Li2FeV3O8 (Cmc21)

The starting structure is Materials Project mp-775524.

VASP relaxed the atoms and the lattice in PBE+U, with PBE PAW potentials (Li_sv, O, V_pv, Fe_pv), a 520 eV cutoff, Gaussian smearing of 0.05 eV, U = 3.25 eV on V d, U = 5.3 eV on Fe d and 5×5×3 k-points along the computed cell's own vectors. r2SCAN was run once at that geometry, with no U, from the same starting spins. The spins are collinear and spin–orbit coupling is left out, so no moment has an orbital part. An atom's moment is the part within a sphere round it, so the atoms' moments needn't add up to the cell's. In a test, such moments on V to Ni lay typically 0.2 to 0.4 μB from measured ordered moments. In a test, a search of spin orders like the one below ended with antiparallel spins for three in four known antiferromagnets, and with parallel ones for seven in eight ferromagnets.

Computing times, on virtual CPUs of a shared Intel Xeon server
Method | k-points | Work | Runs | Total CPU time
PBE+U (VASP) | 5×5×3 | 1 cell of 28 atoms, relaxed | 7 | 6.5 h
r2SCAN (VASP) | 5×5×3 | 1 cell of 28 atoms, fixed geometry | 1 | 1.7 h
A total includes any relaxation, mostly from another method's geometry, and further runs for band edges, spin states, other properties or references, whose cells and meshes can differ.

The PBE+U formation energy is against the pure elements, each relaxed by the same method but with no U on V or Fe. It includes the fitted corrections of Wang et al. (2021) that the Materials Project uses: −0.687 eV for each O, −1.700 eV for each V and −2.256 eV for each Fe. In a test on known compounds, such values lay typically 0.05 eV per atom from measured enthalpies, and over 0.18 in one case of ten. It doesn't show whether the crystal is stable against other compounds.

Net spin moment of the 28-atom cell: PBE+U gives 2.00 μB, r2SCAN gives 2.00 μB
Formation energy: PBE+U gives −2.353 eV/atom
Volume: PBE+U gives 10.39 Å³ per atom

In PBE+U the state given has antiparallel spins that don't cancel, and a gap at the computed k-points. Its spins started with sizes of 3 μB on V and 5 μB on Fe. The crystal was first relaxed from a start with parallel spins, and two other patterns of signs were then tried at that geometry. The lower lay 18 meV per atom of Fe or V below the first state, so it was relaxed in its turn and is the one given. The first had parallel spins, with a net moment of 18.00 μB for this cell. An order that wasn't tried may lie lower. The relaxation kept the symmetry of the atoms and their starting spins. Any distortions of under 0.02 Å were then averaged out.

The crystal is orthorhombic, Cmc21 (No. 36), with a = 5.979 Å, b = 10.139 Å, c = 9.601 Å. These and the sites are of the conventional cell, and the computed one has 28 atoms.

Element | Site | Position | Spin moment in PBE+U (μB) | Spin moment in r2SCAN (μB)
Li | 4a | 0, 1/3, 0.1051 | 0.00 | 0.00
Li | 4a | 0, 0.0126, 0.5047 | 0.00 | 0.00
O | 8b | 0.2545, 0.4311, 0.3999 | 0.10 | 0.12
O | 4a | 0, 0.5178, 0.1651 | 0.10 | 0.12
O | 4a | 0, 0.6648, 0.3973 | 0.01 | 0.02
O | 4a | 0, 0.0059, 0.1883 | 0.00 | 0.00
O | 8b | 0.2754, 0.2368, 0.1627 | 0.11 | 0.13
O | 4a | 0, 0.1722, 0.3948 | 0.08 | 0.10
V | 8b | 0.2527, 0.0908, 0.2838 | −1.04 | −1.07
V | 4a | 0, 0.1663, 0.7901 | −1.79 | −1.59
Fe | 4a | 0, 0.6562, 0.0073 | 4.29 | 4.09